Relaxed structures: TaVN2

Films of TaVN2 with (11-20) faces were cut to different thicknesses. Each has the bulk's composition, and bare surfaces. The in-plane lattice was held at the bulk's, and all atoms relaxed.

The (11-20) surface of TaVN2 (P-6m2), 4.3 Å film, relaxed in PBE (VASP):
12
Lattice="5.5448 0 0 0 4.9694 0 0 0 15.8691" pbc="T T F"
Ta 2.772 2.558 6.524
N 1.367 4.044 6.607
N 4.178 4.044 6.607
V 0 2.676 6.737
N 1.373 1.625 7.935
N 4.172 1.625 7.935
V 0 4.908 7.935
Ta 2.772 4.952 7.935
V 0 2.676 9.132
Ta 2.772 2.558 9.345
N 1.367 4.044 9.262
N 4.178 4.044 9.262

The (11-20) surface of TaVN2 (P-6m2), 5.7 Å film, relaxed in PBE (VASP):
16
Lattice="5.5448 0 0 0 4.9694 0 0 0 17.3036" pbc="T T F"
Ta 2.772 2.581 6.519
N 1.341 4.028 6.645
N 4.204 4.028 6.645
V 0 2.656 6.738
N 1.346 1.642 7.88
N 4.199 1.642 7.88
V 0 4.969 7.929
Ta 2.772 4.958 7.888
V 0 2.484 9.374
Ta 2.772 2.473 9.416
N 1.346 4.127 9.423
N 4.199 4.127 9.423
V 0 0.171 10.566
N 1.341 1.543 10.659
N 4.204 1.543 10.659
Ta 2.772 0.096 10.785

The (11-20) surface of TaVN2 (P-6m2), 7.2 Å film, relaxed in PBE (VASP):
20
Lattice="5.5448 0 0 0 4.9694 0 0 0 18.7381" pbc="T T F"
Ta 2.772 2.582 6.51
N 1.333 4.019 6.644
N 4.211 4.019 6.644
V 0 2.638 6.727
N 1.341 1.643 7.907
N 4.204 1.643 7.907
Ta 2.772 4.966 7.879
V 0 4.961 7.958
V 0 2.502 9.369
Ta 2.772 2.482 9.369
N 1.338 4.166 9.369
N 4.207 4.166 9.369
N 1.341 1.643 10.831
N 4.204 1.643 10.831
V 0 4.961 10.78
Ta 2.772 4.966 10.859
V 0 2.638 12.011
N 1.333 4.019 12.094
N 4.211 4.019 12.094
Ta 2.772 2.582 12.228

The (11-20) surface of TaVN2 (P-6m2), 8.6 Å film, relaxed in PBE (VASP):
24
Lattice="5.5448 0 0 0 4.9694 0 0 0 20.1726" pbc="T T F"
Ta 2.772 2.58 6.506
N 1.334 4.019 6.639
N 4.211 4.019 6.639
V 0 2.634 6.724
N 1.334 1.641 7.912
N 4.21 1.641 7.912
Ta 2.772 4.966 7.868
V 0 4.95 7.958
V 0 2.504 9.393
Ta 2.772 2.488 9.358
N 1.328 4.157 9.384
N 4.217 4.157 9.384
V 0 0.019 10.78
Ta 2.772 0.003 10.814
N 1.328 1.672 10.789
N 4.217 1.672 10.789
V 0 2.465 12.215
Ta 2.772 2.482 12.305
N 1.334 4.125 12.26
N 4.21 4.125 12.26
V 0 0.149 13.449
N 1.334 1.534 13.534
N 4.211 1.534 13.534
Ta 2.772 0.095 13.667
